Relaxed structures from a DFT study of interstitial F in MgAl2O4 (Fd-3m)

They can include metastable forms and reference structures, such as a clean host or a free molecule. Learned potentials proposed many of the starting structures, and made any amorphous part.

A periodic cell (Al24FMg12O48, charge +1), relaxed in HSE06:
85
Lattice="-8.0847 -4.0424 4.0424 -4.0424 4.0424 8.0847 -4.0424 8.0847 -4.0424" pbc="T T T"
Al -4.042 6.021 -2.042
O -5.943 6.112 -1.953
Al -6.066 8.047 -2.036
O -9.986 3.949 -0.078
Al -6.051 6.002 -0.059
O -4.144 6.11 -0.129
O -5.989 7.865 -0.128
Al -1.998 2.017 -0.013
Al -8.079 4.042 0.01
O -3.911 1.906 0.09
O -6.162 4.119 0.101
O -7.931 5.933 0.083
Mg -7.042 1.004 1.024
Mg -11.191 5.02 1.039
Mg -7.01 9.11 0.965
F -9.823 6.19 1.837
O -3.917 0.103 1.887
O -10.212 1.899 1.919
O -2.117 1.891 1.886
O -7.952 4.183 1.913
O -6.098 5.939 1.887
Al -4.011 2.015 2.006
Al -6.017 4.03 2.002
Al -7.916 6.082 1.959
O -8.168 -0.109 2.128
O -5.917 2.14 2.113
O -12.251 3.866 2.143
O -4.109 3.923 2.119
O -8.15 7.97 2.086
Mg -5.019 -1.006 3.032
Mg -9.092 3.053 3.018
Mg -5.021 7.052 3.056
O -11.556 6.206 3.303
O -8.161 -1.894 3.939
O -9.965 -0.112 3.928
O -4.117 2.142 3.917
O -5.909 3.955 3.904
O -8.164 6.151 3.857
O -9.904 7.976 3.856
Al -8.052 0.032 4.016
Al -6.029 2.06 4.004
Al -4.003 4.05 4.034
Al -8.022 8.112 4.005
O -6.127 0.15 4.144
O -7.938 1.957 4.114
Al -12.171 3.917 4.059
O -10.245 4.196 4.144
Al -9.95 6.079 4.143
O -6.149 8.186 4.148
O -7.955 9.994 4.145
O -12.512 5.778 4.277
Mg -11.093 0.997 5.039
Mg -7.02 5.049 5.039
Mg -11.113 9.058 5.004
O -7.917 0.199 5.898
O -6.133 1.994 5.924
O -10.275 5.987 5.919
O -7.96 8.155 5.919
Al -6.003 0.166 6.024
Al -8.068 2.073 6.023
O -11.999 4.118 5.98
O -3.895 4.165 5.951
Al -10.113 4.017 6.067
O -8.203 3.972 6.138
Al -14.131 8.092 6.07
O -9.977 2.132 6.15
Al -12.169 6.035 6.167
O -14.053 6.167 6.235
O -5.918 6.172 6.167
O -12.23 7.94 6.167
Mg -9.152 -0.892 6.933
Mg -5.007 3.062 7.075
Mg -9.078 7.064 7.072
O -8.168 2.142 7.94
O -9.978 3.944 7.957
O -12.231 6.172 8.014
Al -10.077 2.029 8.085
Al -8.065 4.048 8.067
Al -14.147 6.076 8.115
O -10.184 0.128 8.191
O -11.979 1.913 8.2
O -6.153 4.151 8.181
O -10.178 1.919 9.995
Al -12.087 2.026 10.108
Al -14.124 4.033 10.105

A periodic cell (Al24FMg12O48, net moment 1 μB), relaxed in HSE06:
85
Lattice="-8.0847 -4.0424 4.0424 -4.0424 4.0424 8.0847 -4.0424 8.0847 -4.0424" pbc="T T T"
Al -4.011 6.051 -2.043
Al -6.049 8.067 -2
O -5.874 6.158 -1.939
O -9.989 3.887 -0.115
O -4.088 6.155 -0.114
O -5.914 7.949 -0.095
Al -2.023 2.014 0.008
Al -8.032 4.032 -0.021
O -7.731 5.915 -0.049
Al -5.943 6.018 -0.041
O -3.915 1.896 0.148
O -6.089 4.1 0.133
Mg -7.056 1.013 1.047
Mg -11.191 5.007 0.967
Mg -7.065 9.072 1.01
F -9.572 6.043 1.09
O -10.205 1.894 1.894
O -2.112 1.898 1.932
O -7.937 4.175 1.876
O -6.095 5.948 1.907
Al -7.93 6.069 1.918
O -3.924 0.089 1.963
Al -6.015 4.021 2.02
O -8.211 -0.109 2.124
Al -4.018 2 2.06
O -12.224 3.899 2.141
O -8.271 7.931 2.089
O -5.93 2.132 2.154
O -4.116 3.916 2.162
O -10.877 6.31 2.501
Mg -9.114 3.08 2.999
Mg -5.055 -1.042 3.147
Mg -5.01 7.065 3.06
O -8.285 6.14 3.814
O -8.222 -1.894 3.924
O -10.022 -0.113 3.914
O -5.94 3.949 3.932
Al -8.127 0.046 4.03
O -4.155 2.129 3.966
O -9.99 8.026 3.982
Al -8.106 8.09 4.012
O -7.998 1.978 4.129
Al -6.08 2.045 4.052
Al -12.117 4.036 4.057
Al -4.02 4.037 4.066
O -6.195 8.163 4.127
O -7.962 9.983 4.129
O -6.237 0.163 4.18
O -10.226 4.183 4.174
Al -10.139 6.087 4.167
O -12.11 5.941 4.271
Mg -7.104 5.066 5.012
Mg -11.083 1 5.086
Mg -11.135 9.131 5.104
O -8.09 0.25 5.93
O -7.965 8.163 5.923
O -6.208 1.946 5.966
O -11.999 4.144 5.986
O -3.924 4.15 5.973
O -10.214 5.958 6.001
Al -6.069 8.063 6.047
Al -6.188 0.066 6.111
Al -8.123 2.092 6.055
Al -10.114 4.046 6.107
Al -12.153 6.044 6.124
Al -14.141 8.069 6.079
O -10.018 2.171 6.202
O -8.206 3.975 6.19
O -14.051 6.145 6.195
O -5.97 6.159 6.161
O -12.227 7.945 6.185
Mg -9.054 -1.011 7.066
Mg -5.059 3.034 7.081
Mg -9.04 7.051 7.091
O -8.194 2.155 7.991
O -9.986 3.941 8.012
O -12.225 6.155 7.997
Al -10.09 2.024 8.122
Al -8.082 4.044 8.128
Al -14.145 6.051 8.082
O -10.195 0.108 8.215
O -11.994 1.905 8.223
O -6.166 4.147 8.217
O -10.203 1.907 10.035
Al -12.124 2.02 10.12

A periodic cell (Al24FMg12O48, charge -1), relaxed in HSE06:
85
Lattice="-8.0847 -4.0424 4.0424 -4.0424 4.0424 8.0847 -4.0424 8.0847 -4.0424" pbc="T T T"
Al -4.037 6.077 -2.021
O -5.959 6.184 -1.907
O -10.003 3.912 -0.114
O -4.128 6.156 -0.132
O -5.81 7.986 -0.109
Al -2.025 2.017 -0.009
Al -8.075 4.005 0.01
Al -6.077 6.077 -0.004
O -3.914 1.935 0.08
O -6.154 4.129 0.12
O -7.989 5.812 0.097
Mg -7.065 1.002 1.02
Mg -11.107 5.067 0.988
Mg -7.066 9.105 1.018
O -3.936 0.103 1.761
O -10.209 1.911 1.911
O -2.139 1.908 1.913
O -7.964 4.129 1.93
O -6.187 5.972 1.897
Al -2.028 0.003 2.023
Al -4.041 2.014 2.032
Al -6.066 4.046 2.02
Al -8.089 6.078 2.007
O -8.213 -0.103 2.126
O -5.94 2.118 2.143
O -12.207 3.93 2.1
O -4.167 3.964 2.108
O -9.992 6.184 2.126
O -8.195 7.987 2.275
Mg -5.065 -1.013 3.02
Mg -9.098 3.038 3.035
Mg -5.066 7.093 3.019
O -8.216 -1.907 3.931
O -10.004 -0.107 3.929
O -4.142 2.286 3.944
O -5.976 3.964 3.918
F -4.046 0.01 4.037
Al -6.052 2.015 4.044
Al -12.092 4.037 4.024
Al -4.055 4.09 4.029
Al -10.106 6.077 4.048
O -8.217 6.157 3.956
O -10.027 7.972 3.962
Al -8.124 0.014 4.057
O -6.322 0.104 4.149
O -12.001 5.958 4.15
Al -8.103 8.08 4.077
O -8.004 1.936 4.171
O -10.212 4.158 4.152
O -6.172 8.198 4.166
O -7.977 10.001 4.169
Mg -11.118 1.013 5.047
Mg -7.081 5.056 5.051
Mg -11.14 9.109 5.062
O -6.172 1.908 5.946
O -8.009 0.121 5.982
O -12.003 4.155 5.955
O -3.933 4.183 5.958
O -10.216 5.953 5.96
O -7.974 8.201 5.957
Al -6.062 0.004 6.057
Al -8.094 2.016 6.06
Al -10.11 4.046 6.064
Al -12.126 6.058 6.056
O -10.007 2.14 6.169
O -8.198 3.935 6.165
O -14.035 6.176 6.177
O -5.958 6.183 6.162
O -12.241 7.954 6.166
Mg -9.109 -1.016 7.093
Mg -5.034 3.026 7.061
Mg -9.092 7.08 7.071
O -8.196 2.135 7.954
O -10.002 3.939 7.957
Al -8.071 4.056 8.044
O -12.235 6.159 7.977
Al -10.102 2.036 8.08
Al -14.156 6.058 8.085
O -10.211 0.14 8.195
O -12.023 1.935 8.189
O -6.145 4.164 8.161
O -10.224 1.918 9.988
Al -10.108 0.005 10.104
Al -12.132 2.036 10.11
Al -14.148 4.047 10.102

A periodic cell (Al24FMg12O48, charge +3), relaxed in HSE06:
85
Lattice="-8.0847 -4.0424 4.0424 -4.0424 4.0424 8.0847 -4.0424 8.0847 -4.0424" pbc="T T T"
Al -4.07 6.102 -2.012
O -5.997 6.212 -1.966
O -10.035 3.96 -0.127
Al -6.101 6.09 -0.053
O -4.203 6.194 -0.146
O -6.02 7.993 -0.124
Al -8.117 4.055 -0.044
O -6.197 4.17 0.049
O -3.973 1.95 0.115
O -8.007 5.963 0.053
Al -2.084 2.053 0.159
Mg -7.122 1.058 1.001
Mg -11.168 5.073 0.976
Mg -7.112 9.129 1
O -6.227 5.996 1.849
O -3.963 0.156 1.883
O -2.184 1.919 1.95
O -10.23 1.964 1.922
Al -6.098 4.12 1.886
O -7.984 4.212 1.9
Al -8.139 6.09 1.892
Al -10.132 0.129 1.956
Al -4.113 2.069 2.024
O -8.241 -0.112 2.106
Al -2.071 0.004 2.063
O -12.315 3.971 2.084
O -4.209 3.968 2.129
O -10.04 6.178 2.113
O -8.246 7.99 2.133
O -6.04 2.236 2.199
Mg -5.051 -1.009 2.99
Mg -9.106 3.106 3.037
Mg -5.078 7.076 3.023
O -8.319 -1.924 3.845
O -10.076 -0.174 3.833
O -4.272 2.215 3.947
F -8.383 6.22 3.892
O -10.037 8.007 3.901
Al -8.148 -0.009 4.001
Al -6.115 1.854 4.015
Al -12.188 4.057 4.031
Al -3.936 4.106 4.004
O -5.897 4.376 4.045
Al -10.258 6.07 4.026
Al -8.124 8.168 4.034
O -8 1.901 4.12
O -10.288 4.183 4.118
O -12.097 5.964 4.136
O -6.205 8.239 4.128
O -6.203 0.059 4.155
O -7.956 9.995 4.203
O -6.252 5.731 4.375
Mg -11.174 1.025 4.995
Mg -11.169 9.107 5.04
O -5.892 6.055 5.728
O -8.001 0.123 5.916
O -6.221 2.118 5.893
O -12.072 4.169 5.933
Mg -6.547 4.204 5.895
O -3.99 4.182 5.925
O -10.278 5.975 5.91
O -7.98 8.186 5.915
Al -8.202 2.01 6.037
Al -10.182 4.066 6.03
Al -6.116 -0.04 6.07
O -10.052 2.116 6.136
Al -12.178 6.07 6.057
O -8.334 3.93 6.162
O -14.095 6.2 6.173
O -12.267 7.978 6.155
Mg -9.126 7.068 7.006
Mg -9.109 -0.988 7.07
Mg -4.898 2.978 7.16
O -8.228 2.153 7.947
O -10.052 3.964 7.98
O -6.241 4.228 7.966
O -12.27 6.204 7.968
Al -10.098 2.049 8.051
Al -8.205 4.07 8.086
Al -14.146 6.102 8.077
O -10.201 0.112 8.191
O -11.924 1.95 8.152
O -10.199 1.912 9.989
Al -12.019 2.058 10.039
Al -10.098 0.006 10.097

A periodic cell (Al24FMg12O48, charge +3), relaxed in DD-RSH-CAM:
85
Lattice="-8.0847 -4.0424 4.0424 -4.0424 4.0424 8.0847 -4.0424 8.0847 -4.0424" pbc="T T T"
Al -4.073 6.106 -2.017
O -5.995 6.222 -1.954
O -4.21 6.203 -0.154
O -10.029 3.954 -0.131
O -6.01 7.988 -0.122
Al -8.119 4.054 -0.048
Al -6.102 6.088 -0.046
O -3.975 1.949 0.131
O -6.203 4.171 0.051
O -8.005 5.959 0.056
Al -2.089 2.05 0.165
Mg -7.127 1.054 0.996
Mg -11.168 5.064 0.976
Mg -7.109 9.128 1.006
O -6.226 5.986 1.845
O -3.957 0.157 1.884
O -2.186 1.915 1.947
O -10.239 1.966 1.915
Al -6.099 4.116 1.877
O -7.979 4.214 1.895
Al -8.134 6.087 1.887
Al -10.139 0.142 1.957
Al -4.115 2.069 2.03
Al -10.158 8.023 2.03
O -8.253 -0.119 2.105
Al -2.074 0.008 2.081
O -12.324 3.967 2.095
O -4.218 3.963 2.136
O -10.032 6.171 2.117
O -8.251 7.983 2.135
O -6.038 2.236 2.207
Mg -5.054 -1.014 2.99
Mg -9.104 3.101 3.035
Mg -5.079 7.074 3.029
O -8.326 -1.923 3.844
O -10.081 -0.183 3.83
O -4.279 2.217 3.944
F -8.384 6.238 3.874
O -10.034 8.002 3.896
Al -8.156 -0.017 3.995
Al -6.119 1.849 4.016
Al -12.179 4.06 4.039
Al -3.938 4.11 4.01
Al -10.25 6.067 4.03
Al -8.125 8.176 4.031
O -8.002 1.882 4.123
O -10.285 4.187 4.121
O -5.886 4.398 4.056
O -12.085 5.962 4.139
O -6.21 8.249 4.133
O -6.211 0.064 4.165
O -7.961 9.999 4.198
O -6.218 5.736 4.369
Mg -11.181 1.03 4.998
Mg -11.165 9.109 5.042
O -5.883 6.045 5.705
O -7.991 0.124 5.91
O -6.233 2.136 5.878
O -12.064 4.17 5.935
Mg -6.572 4.215 5.885
O -3.972 4.183 5.923
O -10.278 5.973 5.907
O -7.981 8.195 5.907
Al -8.203 2.007 6.041
Al -10.181 4.067 6.031
O -10.046 2.118 6.139
Al -12.173 6.069 6.056
O -8.343 3.917 6.176
O -14.085 6.204 6.174
O -12.271 7.974 6.156
Mg -9.123 7.069 7.007
Mg -9.106 -0.987 7.077
Mg -4.9 2.986 7.151
O -8.231 2.153 7.948
O -6.248 4.241 7.944
Al -10.094 2.05 8.05
O -10.043 3.961 7.979
O -12.274 6.208 7.962
Al -8.202 4.068 8.09
Al -14.148 6.104 8.073
O -10.206 0.115 8.195
O -11.91 1.946 8.157
O -10.204 1.909 9.985
Al -12.021 2.052 10.037
Al -10.096 0.006 10.097

A periodic cell (Al24FMg12O48, charge +2, net moment 1 μB), relaxed in DD-RSH-CAM:
85
Lattice="-8.0847 -4.0424 4.0424 -4.0424 4.0424 8.0847 -4.0424 8.0847 -4.0424" pbc="T T T"
Al -4.039 6.004 -2.064
Al -6.057 8.058 -2.045
O -5.93 6.141 -1.939
O -4.142 6.072 -0.154
O -9.963 3.927 -0.095
Al -6.054 6.006 -0.052
O -5.908 7.91 -0.124
Al -2.001 2.007 -0.027
Al -8.067 4.048 0.019
O -3.91 1.893 0.092
O -6.162 4.13 0.105
O -7.931 5.947 0.101
Mg -7.032 0.996 1.039
Mg -11.175 4.981 0.954
Mg -7.021 9.099 0.981
O -3.906 0.1 1.89
O -10.221 1.889 1.912
O -2.121 1.877 1.872
O -7.935 4.185 1.909
O -6.09 5.941 1.876
Al -4.017 2.001 2.008
Al -6.004 4.026 2.005
F -9.873 6.108 1.951
Al -7.91 6.067 1.968
O -8.172 -0.111 2.136
O -5.908 2.136 2.121
O -4.094 3.91 2.126
O -8.177 7.942 2.096
O -12.222 3.885 2.156
Mg -5.021 -1.005 3.027
Mg -9.072 3.035 3.004
Mg -5.01 7.069 3.038
O -11.651 6.207 3.425
O -9.94 7.921 3.85
O -8.165 -1.898 3.932
O -9.958 -0.126 3.939
O -4.115 2.137 3.921
O -5.901 3.943 3.902
O -8.133 6.15 3.863
Al -8.047 0.02 4.012
Al -6.023 2.055 4.005
Al -12.123 3.807 4.041
Al -4.014 4.052 4.041
Al -8.018 8.101 4.005
O -7.932 1.938 4.125
O -10.256 4.219 4.11
O -6.151 8.192 4.142
O -7.962 9.982 4.138
O -6.132 0.135 4.161
Al -9.887 6.062 4.155
O -12.581 6.065 4.301
Mg -11.101 0.985 5.027
Mg -6.999 5.037 5.047
Mg -11.112 9.077 5.016
O -7.908 0.179 5.91
O -6.142 1.98 5.924
O -12.004 4.164 5.895
O -10.279 5.979 5.907
O -7.959 8.152 5.905
Al -6.005 0.168 6.023
Al -8.068 2.072 6.022
O -3.89 4.171 5.95
O -9.984 2.136 6.138
Al -10.102 4.019 6.067
O -8.212 3.964 6.133
Al -14.129 8.098 6.069
Al -12.152 6.052 6.232
O -14.031 6.166 6.236
O -5.916 6.176 6.17
O -12.224 7.944 6.185
Mg -9.296 -0.78 6.815
Mg -5.012 3.06 7.061
Mg -9.073 7.065 7.079
O -8.177 2.147 7.932
O -9.986 3.941 7.94
O -12.225 6.169 8.035
Al -10.085 2.041 8.089
Al -8.062 4.045 8.069
Al -14.147 6.065 8.114
O -10.202 0.152 8.198
O -11.981 1.921 8.2
O -6.149 4.149 8.18
O -10.185 1.919 9.992
Al -12.092 2.031 10.102
Al -14.118 4.026 10.103

A periodic cell (Al24FMg12O48, charge +1), relaxed in DD-RSH-CAM:
85
Lattice="-8.0847 -4.0424 4.0424 -4.0424 4.0424 8.0847 -4.0424 8.0847 -4.0424" pbc="T T T"
Al -4.043 6.026 -2.042
Al -6.064 8.052 -2.037
O -5.939 6.122 -1.949
O -9.982 3.943 -0.087
Al -6.051 6.009 -0.058
O -4.144 6.117 -0.13
O -5.983 7.869 -0.132
Al -1.999 2.018 -0.013
Al -8.079 4.04 0.004
O -3.908 1.906 0.092
O -6.166 4.13 0.106
O -7.928 5.928 0.084
Mg -7.041 1.001 1.02
Mg -11.187 5.019 1.027
Mg -7.017 9.107 0.967
F -9.824 6.186 1.842
O -3.911 0.108 1.887
O -10.217 1.896 1.912
O -2.12 1.894 1.884
O -7.95 4.184 1.901
O -6.11 5.934 1.884
Al -4.012 2.017 2.004
Al -6.017 4.03 2.003
Al -7.925 6.08 1.957
O -8.171 -0.112 2.132
O -5.917 2.142 2.117
O -12.251 3.871 2.147
O -4.115 3.922 2.12
O -8.16 7.965 2.088
Mg -5.019 -1.007 3.028
Mg -9.092 3.052 3.018
Mg -5.024 7.05 3.056
O -11.553 6.223 3.342
O -8.167 -1.893 3.933
O -9.962 -0.114 3.922
O -4.121 2.145 3.911
O -5.909 3.947 3.902
O -8.172 6.151 3.853
O -9.895 7.977 3.85
Al -8.052 0.031 4.017
Al -6.03 2.058 4.003
Al -4.006 4.048 4.032
Al -8.024 8.114 4.004
O -6.129 0.151 4.146
O -7.936 1.952 4.116
Al -12.17 3.917 4.062
O -7.95 9.993 4.148
O -10.247 4.199 4.151
Al -9.947 6.082 4.155
O -6.156 8.189 4.152
O -12.486 5.764 4.281
Mg -11.091 0.997 5.041
Mg -7.024 5.045 5.041
Mg -11.109 9.063 5.005
O -7.916 0.198 5.894
O -6.135 1.987 5.921
O -3.891 4.167 5.946
O -10.276 5.988 5.922
O -7.956 8.164 5.916
Al -6.005 0.169 6.021
Al -8.069 2.068 6.022
O -11.997 4.118 5.982
Al -10.117 4.016 6.068
O -8.207 3.962 6.146
Al -14.13 8.089 6.067
O -9.971 2.138 6.155
Al -12.17 6.034 6.167
O -14.049 6.166 6.235
O -5.917 6.173 6.169
O -12.234 7.937 6.165
Mg -9.142 -0.9 6.941
Mg -5.009 3.062 7.072
Mg -9.077 7.072 7.076
O -8.171 2.147 7.936
O -9.971 3.935 7.953
O -12.232 6.173 8.008
Al -10.077 2.025 8.085
Al -8.062 4.05 8.07
Al -14.147 6.075 8.111
O -10.19 0.128 8.191
O -11.976 1.906 8.202
O -6.154 4.155 8.184
O -10.183 1.912 9.99
Al -12.089 2.025 10.105
Al -14.124 4.031 10.103

A periodic cell (Al24FMg12O48, net moment 1 μB), relaxed in DD-RSH-CAM:
85
Lattice="-8.0847 -4.0424 4.0424 -4.0424 4.0424 8.0847 -4.0424 8.0847 -4.0424" pbc="T T T"
Al -4.013 6.058 -2.046
Al -6.044 8.072 -2.004
O -5.872 6.166 -1.938
O -9.984 3.882 -0.125
O -4.097 6.166 -0.12
O -5.907 7.955 -0.104
Al -2.023 2.017 0.011
Al -8.027 4.029 -0.027
O -7.721 5.907 -0.045
Al -5.946 6.025 -0.045
O -6.086 4.104 0.136
O -3.912 1.89 0.15
Mg -7.061 1.01 1.042
Mg -11.18 5.01 0.951
Mg -7.066 9.072 1.009
F -9.557 6.024 1.099
O -10.211 1.896 1.89
O -2.12 1.898 1.931
O -7.928 4.172 1.866
O -6.105 5.941 1.905
Al -7.933 6.061 1.907
O -3.916 0.098 1.956
Al -6.01 4.018 2.017
O -8.216 -0.11 2.137
Al -4.022 2.003 2.059
O -12.221 3.906 2.137
O -8.274 7.924 2.093
O -5.932 2.131 2.156
O -4.118 3.916 2.165
O -10.845 6.307 2.492
Mg -9.108 3.077 3.003
Mg -5.048 -1.052 3.149
Mg -5.017 7.065 3.057
O -8.292 6.14 3.812
O -8.227 -1.891 3.92
O -10.01 -0.112 3.916
O -5.943 3.942 3.928
Al -8.119 0.044 4.042
Al -6.08 2.041 4.05
O -4.158 2.132 3.962
O -9.985 8.024 3.97
Al -8.104 8.088 4.017
O -7.994 1.97 4.136
Al -12.115 4.048 4.056
Al -4.028 4.039 4.065
O -6.198 8.168 4.133
O -7.961 9.979 4.131
O -6.231 0.162 4.185
O -10.228 4.185 4.176
Al -10.141 6.082 4.178
O -12.093 5.949 4.28
Mg -7.103 5.061 5.019
Mg -11.089 1.007 5.08
Mg -11.129 9.128 5.101
O -8.076 0.241 5.946
O -7.962 8.169 5.923
O -6.209 1.946 5.965
O -12 4.144 5.984
O -3.929 4.155 5.968
O -10.211 5.953 5.998
Al -6.179 0.084 6.104
Al -8.125 2.082 6.06
Al -10.12 4.043 6.107
Al -12.156 6.043 6.116
Al -14.147 8.071 6.081
Al -6.072 8.068 6.05
O -10.013 2.169 6.208
O -8.214 3.961 6.191
O -14.049 6.149 6.196
O -5.969 6.168 6.168
O -12.234 7.945 6.186
Mg -9.073 -1.01 7.083
Mg -5.061 3.038 7.085
Mg -9.04 7.052 7.094
O -8.202 2.154 7.992
O -9.986 3.933 8.007
O -12.231 6.157 7.988
Al -10.096 2.023 8.126
Al -8.085 4.041 8.126
Al -14.148 6.053 8.078
O -10.209 0.113 8.225
O -11.998 1.904 8.227
O -6.174 4.154 8.219
O -10.211 1.904 10.034
Al -12.128 2.021 10.12

A periodic cell (Al24FMg12O48, charge -1), relaxed in DD-RSH-CAM:
85
Lattice="-8.0847 -4.0424 4.0424 -4.0424 4.0424 8.0847 -4.0424 8.0847 -4.0424" pbc="T T T"
Al -4.035 6.076 -2.022
O -5.956 6.186 -1.907
O -10.002 3.909 -0.119
O -4.131 6.157 -0.136
O -5.806 7.979 -0.117
Al -2.025 2.017 -0.011
Al -8.077 4.007 0.008
Al -6.076 6.076 -0.006
O -3.911 1.937 0.084
O -6.158 4.133 0.124
O -7.981 5.806 0.104
Mg -7.067 1.004 1.017
Mg -11.11 5.064 0.988
Mg -7.075 9.096 1.01
O -3.929 0.112 1.758
O -10.212 1.906 1.906
O -2.141 1.907 1.911
O -7.96 4.132 1.927
O -6.191 5.969 1.893
Al -2.028 0.004 2.023
Al -4.041 2.016 2.032
Al -6.065 4.047 2.02
Al -8.091 6.077 2.008
O -8.214 -0.107 2.127
O -5.939 2.123 2.146
O -12.212 3.925 2.102
O -4.17 3.961 2.111
O -9.992 6.186 2.128
O -8.201 7.979 2.279
Mg -5.055 -1.004 3.029
Mg -9.1 3.038 3.034
Mg -5.063 7.089 3.021
O -8.219 -1.904 3.928
O -9.999 -0.11 3.925
O -4.148 2.29 3.937
O -5.974 3.961 3.915
F -4.046 0.008 4.038
Al -6.053 2.016 4.045
Al -12.095 4.036 4.025
Al -4.054 4.088 4.031
Al -10.106 6.076 4.049
O -8.22 6.157 3.954
O -10.025 7.967 3.958
Al -8.121 0.015 4.056
Al -8.102 8.078 4.075
O -6.326 0.112 4.156
O -8 1.936 4.173
O -10.217 4.161 4.156
O -11.998 5.955 4.153
O -6.173 8.201 4.167
O -7.974 9.997 4.172
Mg -11.116 1.013 5.046
Mg -7.081 5.056 5.054
Mg -11.139 9.106 5.059
O -6.174 1.907 5.945
O -8.005 0.126 5.979
O -12.002 4.159 5.954
O -3.927 4.185 5.956
O -10.221 5.949 5.957
O -7.971 8.203 5.952
Al -6.062 0.004 6.057
Al -8.095 2.017 6.06
Al -10.112 4.047 6.065
Al -12.127 6.059 6.055
O -10.003 2.145 6.175
O -8.203 3.932 6.171
O -14.035 6.176 6.177
O -5.952 6.188 6.166
O -12.246 7.952 6.167
Mg -9.107 -1.013 7.093
Mg -5.034 3.03 7.063
Mg -9.093 7.08 7.07
O -8.199 2.139 7.95
O -10 3.935 7.955
Al -8.071 4.058 8.048
O -12.241 6.163 7.971
Al -10.101 2.035 8.081
Al -14.157 6.059 8.085
O -10.213 0.143 8.2
O -12.017 1.93 8.195
O -6.147 4.168 8.165
O -10.223 1.919 9.989
Al -10.108 0.005 10.104
Al -12.131 2.035 10.111
Al -14.146 4.047 10.1

A periodic cell (Al24FMg12O48, charge -1), relaxed in HSE06:
85
Lattice="-8.0847 -4.0424 4.0424 -4.0424 4.0424 8.0847 -4.0424 8.0847 -4.0424" pbc="T T T"
Al -2.024 4.036 -2.009
Al -4.031 6.063 -2.026
Al -6.061 8.085 -2.015
O -5.929 6.178 -1.916
O -9.999 3.785 -0.098
O -4.136 6.18 -0.105
O -5.93 7.988 -0.107
Al -2.058 2.029 -0.003
Al -8.091 4.054 0.003
F -10.101 6.067 0.008
Al -6.021 6.058 0.011
O -3.944 1.907 0.115
O -6.145 4.134 0.123
O -7.825 5.965 0.1
Mg -7.054 1.003 1.023
Mg -11.122 5.044 1.023
Mg -7.081 9.09 0.998
O -3.93 0.118 1.912
O -10.211 1.892 1.918
O -2.152 1.909 1.923
O -7.981 4.164 1.909
O -6.149 5.945 1.936
Al -4.05 2.025 2.036
Al -6.057 4.052 2.018
Al -8.098 6.068 2.01
O -8.185 -0.117 2.141
O -5.956 2.154 2.132
O -12.233 3.93 2.139
O -4.148 3.933 2.131
O -8.201 7.971 2.126
O -10.008 6.169 2.283
Mg -5.043 -0.997 3.026
Mg -9.111 3.043 3.026
Mg -5.053 7.075 3.041
O -8.338 -1.92 3.949
O -10.019 -0.088 3.928
O -4.149 2.152 3.94
O -5.952 3.944 3.936
Al -8.074 -0.008 4.047
Al -4.032 4.046 4.041
Al -12.118 4.054 4.05
O -8.173 6.192 3.956
O -9.988 8.006 3.964
O -6.167 0.261 4.147
Al -6.075 2.065 4.059
Al -10.097 6.082 4.084
Al -8.092 8.085 4.053
O -8.003 1.943 4.166
O -10.214 4.149 4.176
O -12.018 5.958 4.177
O -6.173 8.187 4.157
O -7.974 9.979 4.154
Mg -11.116 1.015 5.06
Mg -7.072 5.055 5.053
Mg -11.124 9.115 5.067
O -7.968 0.108 5.951
O -6.181 1.946 5.983
O -12.012 4.143 5.96
O -3.924 4.158 5.967
O -10.214 5.956 5.963
O -7.975 8.198 5.963
Al -6.064 -0.003 6.059
Al -8.075 2.032 6.062
Al -10.104 4.044 6.067
Al -12.132 6.056 6.073
Al -14.146 8.091 6.076
O -9.995 2.132 6.173
O -8.197 3.944 6.177
O -14.027 6.143 6.152
O -5.974 6.185 6.155
O -12.24 7.98 6.185
Mg -9.085 -1.027 7.068
Mg -5.044 3.041 7.097
Mg -9.09 7.072 7.077
O -8.19 2.13 7.959
O -9.993 3.938 7.96
O -12.206 6.146 7.969
Al -10.112 2.006 8.053
Al -8.089 4.034 8.087
Al -14.133 6.023 8.076
O -10.219 0.081 8.172
O -12.036 1.897 8.18
O -6.194 4.144 8.202
O -10.201 1.919 9.857
Al -12.111 2.019 10.125
